Relaxed structures: La3ScS

In La3ScS, every Sc atom was replaced by Al or In. Each began in the structure of La3ScS, and the atoms and the lattice relaxed within its symmetry.

La3ScS (Pm-3m), relaxed in SCAN (VASP):
{"group": "Pm-3m", "cell": {"a": 5.563}, "sites": [["La", "3c", 0, 0.5, 0.5], ["S", "1b", 0.5, 0.5, 0.5], ["Sc", "1a", 0, 0, 0]]}

La3ScS (Pm-3m), relaxed in r2SCAN-L (VASP):
{"group": "Pm-3m", "cell": {"a": 5.56}, "sites": [["La", "3c", 0, 0.5, 0.5], ["S", "1b", 0.5, 0.5, 0.5], ["Sc", "1a", 0, 0, 0]]}

La3ScS (Pm-3m), relaxed in M06-SX (VASP):
{"group": "Pm-3m", "cell": {"a": 5.61}, "sites": [["La", "3c", 0, 0.5, 0.5], ["S", "1b", 0.5, 0.5, 0.5], ["Sc", "1a", 0, 0, 0]]}

La3AlS (Pm-3m), unstable to distortion according to a learned potential, relaxed in LDA (VASP):
{"group": "Pm-3m", "cell": {"a": 5.373}, "sites": [["Al", "1a", 0, 0, 0], ["La", "3c", 0, 0.5, 0.5], ["S", "1b", 0.5, 0.5, 0.5]]}

La3AlS (Pm-3m), unstable to distortion according to a learned potential, relaxed in SCAN (VASP):
{"group": "Pm-3m", "cell": {"a": 5.473}, "sites": [["Al", "1a", 0, 0, 0], ["La", "3c", 0, 0.5, 0.5], ["S", "1b", 0.5, 0.5, 0.5]]}

La3AlS (Pm-3m), unstable to distortion according to a learned potential, relaxed in r2SCAN-L (VASP):
{"group": "Pm-3m", "cell": {"a": 5.469}, "sites": [["Al", "1a", 0, 0, 0], ["La", "3c", 0, 0.5, 0.5], ["S", "1b", 0.5, 0.5, 0.5]]}

La3AlS (Pm-3m), unstable to distortion according to a learned potential, relaxed in M06-SX (VASP):
{"group": "Pm-3m", "cell": {"a": 5.498}, "sites": [["Al", "1a", 0, 0, 0], ["La", "3c", 0, 0.5, 0.5], ["S", "1b", 0.5, 0.5, 0.5]]}

La3InS (Pm-3m), unstable to distortion according to a learned potential, relaxed in PBEsol (our DFT code):
{"group": "Pm-3m", "cell": {"a": 5.432}, "sites": [["In", "1a", 0, 0, 0], ["La", "3c", 0, 0.5, 0.5], ["S", "1b", 0.5, 0.5, 0.5]]}

La3InS (Pm-3m), unstable to distortion according to a learned potential, relaxed in LDA (VASP):
{"group": "Pm-3m", "cell": {"a": 5.39}, "sites": [["In", "1a", 0, 0, 0], ["La", "3c", 0, 0.5, 0.5], ["S", "1b", 0.5, 0.5, 0.5]]}

La3InS (Pm-3m), unstable to distortion according to a learned potential, relaxed in SCAN (VASP):
{"group": "Pm-3m", "cell": {"a": 5.492}, "sites": [["In", "1a", 0, 0, 0], ["La", "3c", 0, 0.5, 0.5], ["S", "1b", 0.5, 0.5, 0.5]]}

La3InS (Pm-3m), unstable to distortion according to a learned potential, relaxed in r2SCAN-L (VASP):
{"group": "Pm-3m", "cell": {"a": 5.5}, "sites": [["In", "1a", 0, 0, 0], ["La", "3c", 0, 0.5, 0.5], ["S", "1b", 0.5, 0.5, 0.5]]}

La3InS (Pm-3m), unstable to distortion according to a learned potential, relaxed in M06-SX (VASP):
{"group": "Pm-3m", "cell": {"a": 5.528}, "sites": [["In", "1a", 0, 0, 0], ["La", "3c", 0, 0.5, 0.5], ["S", "1b", 0.5, 0.5, 0.5]]}

La3InS (Pm-3m), unstable to distortion according to a learned potential, relaxed in HSE06 (our DFT code):
{"group": "Pm-3m", "cell": {"a": 5.498}, "sites": [["In", "1a", 0, 0, 0], ["La", "3c", 0, 0.5, 0.5], ["S", "1b", 0.5, 0.5, 0.5]]}

La3AlS (Pm-3m), held on the lattice of La3ScS, relaxed in r2SCAN (our DFT code):
{"group": "Pm-3m", "cell": {"a": 5.576}, "sites": [["Al", "1a", 0, 0, 0], ["La", "3c", 0, 0.5, 0.5], ["S", "1b", 0.5, 0.5, 0.5]]}

La3AlS (Pm-3m), held on the lattice of La3ScS, relaxed in PBEsol (our DFT code):
{"group": "Pm-3m", "cell": {"a": 5.477}, "sites": [["Al", "1a", 0, 0, 0], ["La", "3c", 0, 0.5, 0.5], ["S", "1b", 0.5, 0.5, 0.5]]}

La3AlS (Pm-3m), held on the lattice of La3ScS, relaxed in LDA (VASP):
{"group": "Pm-3m", "cell": {"a": 5.432}, "sites": [["Al", "1a", 0, 0, 0], ["La", "3c", 0, 0.5, 0.5], ["S", "1b", 0.5, 0.5, 0.5]]}

La3AlS (Pm-3m), held on the lattice of La3ScS, relaxed in SCAN (VASP):
{"group": "Pm-3m", "cell": {"a": 5.559}, "sites": [["Al", "1a", 0, 0, 0], ["La", "3c", 0, 0.5, 0.5], ["S", "1b", 0.5, 0.5, 0.5]]}

La3AlS (Pm-3m), held on the lattice of La3ScS, relaxed in r2SCAN-L (VASP):
{"group": "Pm-3m", "cell": {"a": 5.556}, "sites": [["Al", "1a", 0, 0, 0], ["La", "3c", 0, 0.5, 0.5], ["S", "1b", 0.5, 0.5, 0.5]]}

La3AlS (Pm-3m), held on the lattice of La3ScS, relaxed in M06-SX (VASP):
{"group": "Pm-3m", "cell": {"a": 5.61}, "sites": [["Al", "1a", 0, 0, 0], ["La", "3c", 0, 0.5, 0.5], ["S", "1b", 0.5, 0.5, 0.5]]}

La3AlS (Pm-3m), held on the lattice of La3ScS, relaxed in HSE06 (our DFT code):
{"group": "Pm-3m", "cell": {"a": 5.566}, "sites": [["Al", "1a", 0, 0, 0], ["La", "3c", 0, 0.5, 0.5], ["S", "1b", 0.5, 0.5, 0.5]]}
